Relaxed structures: Ag3AsSe4

In Ag3AsSe4, one Se atom in 16 was replaced by S or Cl. All runs used one cell of 32 atoms, in which the atoms and the lattice relaxed.

Ag3AsSe4 (P-43m), relaxed in HSEsol:
{"group": "P-43m", "cell": {"a": 5.875}, "sites": [["Ag", "3c", 0, 0.5, 0.5], ["As", "1a", 0, 0, 0], ["Se", "4e", 0.2305, 0.2305, 0.7695]]}

S substituting for Se in Ag3AsSe4 (P-43m), 1 in 16, relaxed in r2SCAN:
{"group": "R3m", "cell": {"a": 16.774, "c": 10.223}, "sites": [["Ag", "9b", 0.0789, 0.1577, 0.6728], ["Ag", "9b", 0.165, 0.0825, 0.3307], ["Ag", "18c", 0.0006, 0.2519, 0.9996], ["As", "3a", 0, 0, 0.9971], ["As", "9b", 0.0005, 0.5003, 0.0004], ["S", "3a", 0, 0, 0.7788], ["Se", "9b", 0.089, 0.178, 0.4135], ["Se", "9b", 0.1554, 0.0777, 0.0736], ["Se", "9b", 0.167, 0.3341, 0.0999], ["Se", "18c", 0.0908, 0.4127, 0.409]]}

S substituting for Se in Ag3AsSe4 (P-43m), 1 in 16, relaxed in PBEsol:
{"group": "R3m", "cell": {"a": 16.586, "c": 10.092}, "sites": [["Ag", "9b", 0.0787, 0.1575, 0.6727], ["Ag", "9b", 0.1661, 0.0831, 0.3318], ["Ag", "18c", 0.0001, 0.2513, 0.999], ["As", "3a", 0, 0, 0.9968], ["As", "9b", 0.0009, 0.5005, 0.001], ["S", "3a", 0, 0, 0.7708], ["Se", "9b", 0.0861, 0.1722, 0.4159], ["Se", "9b", 0.1605, 0.0803, 0.0769], ["Se", "9b", 0.1667, 0.3334, 0.0926], ["Se", "18c", 0.0882, 0.4151, 0.4108]]}

S substituting for Se in Ag3AsSe4 (P-43m), 1 in 16, relaxed in HSEsol:
{"group": "R3m", "cell": {"a": 16.598, "c": 10.113}, "sites": [["Ag", "9b", 0.0791, 0.1582, 0.6737], ["Ag", "9b", 0.1645, 0.0822, 0.3306], ["Ag", "18c", 0.0007, 0.2518, 0.9995], ["As", "3a", 0, 0, 0.9973], ["As", "9b", 0.0005, 0.5002, 0.0002], ["S", "3a", 0, 0, 0.7797], ["Se", "9b", 0.0897, 0.1795, 0.4131], ["Se", "9b", 0.1541, 0.0771, 0.0729], ["Se", "9b", 0.1671, 0.3343, 0.1015], ["Se", "18c", 0.0912, 0.412, 0.4083]]}

S substituting for Se in Ag3AsSe4 (P-43m), 1 in 16, relaxed in HSE06:
{"group": "R3m", "cell": {"a": 16.858, "c": 10.281}, "sites": [["Ag", "9b", 0.0822, 0.1643, 0.6696], ["Ag", "9b", 0.1589, 0.0795, 0.3262], ["Ag", "18c", 0.0824, 0.415, 0.6672], ["As", "3a", 0, 0, 0.0032], ["As", "9b", 0.1668, 0.3337, 0.3332], ["S", "3a", 0, 0, 0.2179], ["Se", "9b", 0.001, 0.5005, 0.2291], ["Se", "9b", 0.0762, 0.1524, 0.928], ["Se", "9b", 0.1812, 0.0906, 0.588], ["Se", "18c", 0.0141, 0.2557, 0.2589]]}

Cl substituting for Se in Ag3AsSe4 (P-43m), 1 in 16, relaxed in r2SCAN:
{"group": "R3m", "cell": {"a": 16.622, "c": 10.501}, "sites": [["Ag", "9b", 0.0787, 0.1573, 0.6672], ["Ag", "9b", 0.176, 0.088, 0.3317], ["Ag", "18c", 0.0005, 0.2489, 0.9896], ["As", "3a", 0, 0, 0.0136], ["As", "9b", 0.0057, 0.5029, 0.0003], ["Cl", "3a", 0, 0, 0.3893], ["Se", "9b", 0.0079, 0.504, 0.2279], ["Se", "9b", 0.0757, 0.1515, 0.9144], ["Se", "9b", 0.187, 0.0935, 0.5874], ["Se", "18c", 0.0105, 0.2532, 0.2454]]}

Cl substituting for Se in Ag3AsSe4 (P-43m), 1 in 16, relaxed in PBEsol:
{"group": "R3m", "cell": {"a": 16.423, "c": 10.378}, "sites": [["Ag", "9b", 0.08, 0.16, 0.6664], ["Ag", "9b", 0.1778, 0.0889, 0.3353], ["Ag", "18c", 0.0017, 0.2504, 0.9896], ["As", "3a", 0, 0, 0.0146], ["As", "9b", 0.0054, 0.5027, 0.0017], ["Cl", "3a", 0, 0, 0.3757], ["Se", "9b", 0.0047, 0.5024, 0.2372], ["Se", "9b", 0.0768, 0.1537, 0.9132], ["Se", "9b", 0.1824, 0.0912, 0.587], ["Se", "18c", 0.0072, 0.2515, 0.2416]]}

Cl substituting for Se in Ag3AsSe4 (P-43m), 1 in 16, relaxed in HSEsol:
{"group": "R3m", "cell": {"a": 16.439, "c": 10.396}, "sites": [["Ag", "9b", 0.0797, 0.1594, 0.6653], ["Ag", "9b", 0.1738, 0.0869, 0.3331], ["Ag", "18c", 0.0016, 0.2492, 0.9906], ["As", "3a", 0, 0, 0.0106], ["As", "9b", 0.0061, 0.503, 0.9996], ["Cl", "3a", 0, 0, 0.3972], ["Se", "9b", 0.0067, 0.5034, 0.2256], ["Se", "9b", 0.0758, 0.1515, 0.912], ["Se", "9b", 0.1871, 0.0935, 0.5876], ["Se", "18c", 0.0105, 0.2527, 0.2464]]}

Cl substituting for Se in Ag3AsSe4 (P-43m), 1 in 16, relaxed in HSE06:
{"group": "R3m", "cell": {"a": 16.699, "c": 10.59}, "sites": [["Ag", "9b", 0.0806, 0.1613, 0.6637], ["Ag", "9b", 0.1748, 0.0874, 0.336], ["Ag", "18c", 0.0025, 0.2492, 0.9909], ["As", "3a", 0, 0, 0.0054], ["As", "9b", 0.0064, 0.5032, 0.9993], ["Cl", "3a", 0, 0, 0.399], ["Se", "9b", 0.0058, 0.5029, 0.2219], ["Se", "9b", 0.0753, 0.1505, 0.9101], ["Se", "9b", 0.1887, 0.0943, 0.5898], ["Se", "18c", 0.0117, 0.2529, 0.2479]]}
